Crystal record: K2Li8TaNbO10 (P1)

This crystal was modelled from KLi4NbO5 (P-1) by replacing 50% of the Nb by Ta in an ordered pattern.

How was it computed?
PBEsol: plane-wave DFT (VASP), gave the structure
HSE06: hybrid DFT (VASP), at the PBEsol geometry
SevenNet-0: machine-learned potential, relaxed for itself

Computing times, on virtual CPUs of a shared server
Method | k-points | One run
PBEsol (VASP) | 4×4×3 | 4.4 min on 2 CPUs
MS2 (VASP) | 4×4×3 | 5.5 min on 4 CPUs
HSE06 (VASP) | 2×2×2 | 4.8 min on 8 CPUs
SevenNet-0 | n/a | under 1 s on 1 CPU
One run is the wall time to compute the 22-atom cell from scratch, at fixed geometry with those k-points, plus any analysis of its bands, orbitals and charges, which differs between methods.

Where are the atoms?
The crystal is triclinic (P1). Its primitive cell in POSCAR format:
K2Li8TaNbO10
1.0
2.7988 -5.0489 0.0009
5.8906 -0.0015 0.0053
0.291 -1.6332 7.9945
Li O K Ta Nb
8 10 2 1 1
Direct
0.3428 0.9987 0.1224
0.6576 0.0014 0.8774
0.6019 0.6067 0.9099
0.8855 0.6658 0.6114
0.0913 0.6017 0.8913
0.3995 0.3941 0.088
0.1155 0.3311 0.3907
0.9071 0.3989 0.1087
0.7779 0.2339 0.9725
0.5213 0.8225 0.7218
0.2185 0.773 0.0239
0.2585 0.2459 0.9503
0.4809 0.1771 0.2775
0.9335 0.7012 0.3607
0.0208 0.8427 0.7183
0.741 0.7554 0.0506
0.0692 0.2958 0.6381
0.9798 0.155 0.2809
0.6185 0.2304 0.5789
0.3799 0.7703 0.4238
0.1434 0.0589 0.8079
0.8554 0.9396 0.195

What does the calculation predict?
Property | Method and value
Band gap (eV) | PBEsol gives 4.09, HSE06 gives 5.70
Formation energy (eV/atom) | PBEsol gives −2.333, SevenNet-0 gives −2.262
Volume per atom (Å³) | PBEsol gives 10.81, SevenNet-0 gives 11.40
Bulk modulus (GPa) | SevenNet-0 gives 64

In PBEsol the gap is nearly direct; the valence edge is mainly O p; the conduction edge is mainly Nb d.

What is known of its stability?
At 0 K, SevenNet-0 finds no imaginary vibration at the zone centre.